Relaxed structures: InGaPAs

Films of InGaPAs with (11-20) faces were cut to different thicknesses. Each has the bulk's composition, and bare surfaces. Indices refer to the conventional cell of the ordered crystal (R3m). The in-plane lattice was held at the bulk's, and all atoms relaxed.

The (11-20) surface of InGaPAs (R3m), 4.0 Å film, relaxed in LDA (VASP):
8
Lattice="7.0501 0 0 -2.3096 6.5966 0 0 0 15.0176" pbc="T T F"
As 3.81 2.419 6.086
P -1.045 5.577 6.473
In 3.341 0.154 7.245
Ga 5.715 3.395 7.198
Ga 6.869 0.096 7.819
In 2.186 3.452 7.772
P 0.11 2.278 8.545
As 2.656 5.717 8.932

The (11-20) surface of InGaPAs (R3m), 6.1 Å film, relaxed in LDA (VASP):
12
Lattice="7.0501 0 0 -2.3096 6.5966 0 0 0 17.0353" pbc="T T F"
As 3.63 2.596 6.126
P -1.248 5.684 6.428
In 3.323 0.115 6.761
Ga 5.741 3.418 6.964
P 0.103 2.297 8.518
In 2.553 3.126 8.518
As 2.636 5.718 8.518
Ga -2.08 6.461 8.518
Ga 5.741 3.418 10.072
In 3.323 0.115 10.274
P -1.248 5.684 10.608
As 3.63 2.596 10.91

The (11-20) surface of InGaPAs (R3m), 8.1 Å film, relaxed in LDA (VASP):
16
Lattice="7.0501 0 0 -2.3096 6.5966 0 0 0 19.0529" pbc="T T F"
As 3.657 2.58 6.011
P -1.245 5.692 6.524
In 3.301 0.18 6.899
Ga 5.667 3.425 7.059
In 2.432 3.197 8.258
P 0.048 2.339 8.545
Ga -2.157 6.524 8.517
As 2.579 5.747 8.626
As 3.734 2.449 10.427
Ga -1.002 3.226 10.535
P -1.107 5.637 10.508
In 1.277 6.496 10.795
Ga 6.821 0.126 11.994
In 2.146 3.478 12.154
P -0.091 2.394 12.529
As 2.503 5.878 13.042
